Relaxed structures: TlSbF4

Biaxial strain was applied to TlSbF4 in the (001) plane. Positive strain is tensile. Indices refer to the conventional cell of the ordered crystal (C2). The atoms and the rest of the lattice relaxed, so that the only stress is the imposed one.

TlSbF4 (C2), relaxed in HSE06:
{"group": "C2", "cell": {"a": 7.867, "b": 5.241, "c": 6.599, "beta": 105.75}, "sites": [["F", "4c", 0.1285, 0.5794, 0.8126], ["F", "4c", 0.1571, 0.7654, 0.4446], ["Sb", "2b", 0, 0.5047, 0.5], ["Tl", "2a", 0, 0.9621, 0]]}

TlSbF4 (C2), relaxed in HISS:
{"group": "C2", "cell": {"a": 7.828, "b": 5.189, "c": 6.476, "beta": 105.09}, "sites": [["F", "4c", 0.1287, 0.5818, 0.8131], ["F", "4c", 0.1563, 0.7619, 0.4406], ["Sb", "2b", 0, 0.5008, 0.5], ["Tl", "2a", 0, 0.9682, 0]]}

TlSbF4 (C2), -2% biaxial strain in the (001) plane, relaxed in HSE06:
{"group": "C2", "cell": {"a": 7.71, "b": 5.142, "c": 6.663, "beta": 104.9}, "sites": [["F", "4c", 0.1263, 0.5752, 0.8098], ["F", "4c", 0.159, 0.7696, 0.4456], ["Sb", "2b", 0, 0.5002, 0.5], ["Tl", "2a", 0, 0.9666, 0]]}

TlSbF4 (C2), -2% biaxial strain in the (001) plane, relaxed in PBEsol (doubtful: it relaxed to a cell whose proportions differ from the given one's by over 8%):
{"group": "C2", "cell": {"a": 7.484, "b": 4.729, "c": 6.7, "beta": 104.93}, "sites": [["F", "4c", 0.1223, 0.5539, 0.8155], ["F", "4c", 0.1604, 0.7915, 0.4502], ["Sb", "2b", 0, 0.48, 0.5], ["Tl", "2a", 0, 0.9857, 0]]}

TlSbF4 (C2), -2% biaxial strain in the (001) plane, relaxed in r2SCAN:
{"group": "C2", "cell": {"a": 7.626, "b": 4.774, "c": 6.482, "beta": 103.64}, "sites": [["F", "4c", 0.1277, 0.5659, 0.8148], ["F", "4c", 0.1568, 0.7754, 0.438], ["Sb", "2b", 0, 0.4787, 0.5], ["Tl", "2a", 0, 0.9951, 0]]}

TlSbF4 (C2), -2% biaxial strain in the (001) plane, relaxed in HISS:
{"group": "C2", "cell": {"a": 7.672, "b": 5.091, "c": 6.538, "beta": 104.12}, "sites": [["F", "4c", 0.1267, 0.5778, 0.8101], ["F", "4c", 0.1582, 0.766, 0.4411], ["Sb", "2b", 0, 0.4964, 0.5], ["Tl", "2a", 0, 0.9724, 0]]}

TlSbF4 (C2), -1% biaxial strain in the (001) plane, relaxed in HSE06:
{"group": "C2", "cell": {"a": 7.788, "b": 5.194, "c": 6.632, "beta": 105.37}, "sites": [["F", "4c", 0.1278, 0.5775, 0.8111], ["F", "4c", 0.1581, 0.7674, 0.445], ["Sb", "2b", 0, 0.5026, 0.5], ["Tl", "2a", 0, 0.964, 0]]}

TlSbF4 (C2), -1% biaxial strain in the (001) plane, relaxed in PBEsol (doubtful: it relaxed to a cell whose proportions differ from the given one's by over 8%):
{"group": "C2", "cell": {"a": 7.561, "b": 4.778, "c": 6.643, "beta": 105.27}, "sites": [["F", "4c", 0.1239, 0.5571, 0.8176], ["F", "4c", 0.1601, 0.7878, 0.4496], ["Sb", "2b", 0, 0.4827, 0.5], ["Tl", "2a", 0, 0.9839, 0]]}

TlSbF4 (C2), -1% biaxial strain in the (001) plane, relaxed in r2SCAN:
{"group": "C2", "cell": {"a": 7.704, "b": 4.822, "c": 6.427, "beta": 104.1}, "sites": [["F", "4c", 0.1285, 0.5679, 0.8174], ["F", "4c", 0.1563, 0.7728, 0.438], ["Sb", "2b", 0, 0.4812, 0.5], ["Tl", "2a", 0, 0.994, 0]]}

TlSbF4 (C2), -1% biaxial strain in the (001) plane, relaxed in HISS:
{"group": "C2", "cell": {"a": 7.75, "b": 5.143, "c": 6.501, "beta": 104.58}, "sites": [["F", "4c", 0.1277, 0.5804, 0.8117], ["F", "4c", 0.1574, 0.7635, 0.4411], ["Sb", "2b", 0, 0.4983, 0.5], ["Tl", "2a", 0, 0.9704, 0]]}

TlSbF4 (C2), +1% biaxial strain in the (001) plane, relaxed in HSE06:
{"group": "C2", "cell": {"a": 7.946, "b": 5.299, "c": 6.573, "beta": 106.25}, "sites": [["F", "4c", 0.13, 0.5816, 0.8138], ["F", "4c", 0.1559, 0.7634, 0.4439], ["Sb", "2b", 0, 0.5071, 0.5], ["Tl", "2a", 0, 0.9594, 0]]}

TlSbF4 (C2), +1% biaxial strain in the (001) plane, relaxed in PBEsol (doubtful: it relaxed to a cell whose proportions differ from the given one's by over 8%):
{"group": "C2", "cell": {"a": 7.714, "b": 4.874, "c": 6.54, "beta": 106.02}, "sites": [["F", "4c", 0.1268, 0.5629, 0.8216], ["F", "4c", 0.1591, 0.7812, 0.4483], ["Sb", "2b", 0, 0.4879, 0.5], ["Tl", "2a", 0, 0.9803, 0]]}

TlSbF4 (C2), +1% biaxial strain in the (001) plane, relaxed in r2SCAN:
{"group": "C2", "cell": {"a": 7.859, "b": 4.92, "c": 6.324, "beta": 105.11}, "sites": [["F", "4c", 0.13, 0.5717, 0.8227], ["F", "4c", 0.1553, 0.7677, 0.4384], ["Sb", "2b", 0, 0.4857, 0.5], ["Tl", "2a", 0, 0.9918, 0]]}

TlSbF4 (C2), +1% biaxial strain in the (001) plane, relaxed in HISS:
{"group": "C2", "cell": {"a": 7.906, "b": 5.247, "c": 6.446, "beta": 105.55}, "sites": [["F", "4c", 0.1296, 0.5838, 0.8146], ["F", "4c", 0.1553, 0.76, 0.4403], ["Sb", "2b", 0, 0.5032, 0.5], ["Tl", "2a", 0, 0.9656, 0]]}

TlSbF4 (C2), +2% biaxial strain in the (001) plane, relaxed in HSE06:
{"group": "C2", "cell": {"a": 8.024, "b": 5.352, "c": 6.546, "beta": 106.71}, "sites": [["F", "4c", 0.1309, 0.5836, 0.8151], ["F", "4c", 0.1549, 0.7615, 0.4436], ["Sb", "2b", 0, 0.5092, 0.5], ["Tl", "2a", 0, 0.957, 0]]}

TlSbF4 (C2), +2% biaxial strain in the (001) plane, relaxed in PBEsol:
{"group": "C2", "cell": {"a": 7.789, "b": 4.922, "c": 6.491, "beta": 106.37}, "sites": [["F", "4c", 0.1282, 0.5657, 0.8235], ["F", "4c", 0.1585, 0.778, 0.4474], ["Sb", "2b", 0, 0.4903, 0.5], ["Tl", "2a", 0, 0.9786, 0]]}

TlSbF4 (C2), +2% biaxial strain in the (001) plane, relaxed in r2SCAN:
{"group": "C2", "cell": {"a": 7.936, "b": 4.969, "c": 6.277, "beta": 105.65}, "sites": [["F", "4c", 0.1307, 0.5735, 0.8255], ["F", "4c", 0.1546, 0.7655, 0.4385], ["Sb", "2b", 0, 0.488, 0.5], ["Tl", "2a", 0, 0.9904, 0]]}

TlSbF4 (C2), +2% biaxial strain in the (001) plane, relaxed in HISS:
{"group": "C2", "cell": {"a": 7.983, "b": 5.299, "c": 6.421, "beta": 106.02}, "sites": [["F", "4c", 0.1303, 0.5856, 0.816], ["F", "4c", 0.1543, 0.7583, 0.4401], ["Sb", "2b", 0, 0.5054, 0.5], ["Tl", "2a", 0, 0.9633, 0]]}

TlSbF4 (C2), +2% biaxial strain in the (001) plane, other dimensions held, relaxed in HSE06:
{"group": "C2", "cell": {"a": 8.025, "b": 5.352, "c": 6.613, "beta": 106.13}, "sites": [["F", "4c", 0.1307, 0.5842, 0.8108], ["F", "4c", 0.1541, 0.7628, 0.4417], ["Sb", "2b", 0, 0.5105, 0.5], ["Tl", "2a", 0, 0.9519, 0]]}

TlSbF4 (C2), +2% biaxial strain in the (001) plane, other dimensions held, relaxed in PBEsol (doubtful: it relaxed to a cell whose proportions differ from the given one's by over 8%):
{"group": "C2", "cell": {"a": 7.79, "b": 4.922, "c": 6.598, "beta": 105.93}, "sites": [["F", "4c", 0.1279, 0.5664, 0.8181], ["F", "4c", 0.1579, 0.7801, 0.4463], ["Sb", "2b", 0, 0.4927, 0.5], ["Tl", "2a", 0, 0.9708, 0]]}

TlSbF4 (C2), +2% biaxial strain in the (001) plane, other dimensions held, relaxed in r2SCAN:
{"group": "C2", "cell": {"a": 7.938, "b": 4.969, "c": 6.383, "beta": 104.9}, "sites": [["F", "4c", 0.1302, 0.5743, 0.8189], ["F", "4c", 0.1538, 0.7672, 0.4365], ["Sb", "2b", 0, 0.49, 0.5], ["Tl", "2a", 0, 0.9834, 0]]}

TlSbF4 (C2), +2% biaxial strain in the (001) plane, other dimensions held, relaxed in HISS:
{"group": "C2", "cell": {"a": 7.985, "b": 5.299, "c": 6.479, "beta": 105.37}, "sites": [["F", "4c", 0.1297, 0.5862, 0.8119], ["F", "4c", 0.1538, 0.7592, 0.4385], ["Sb", "2b", 0, 0.5065, 0.5], ["Tl", "2a", 0, 0.959, 0]]}
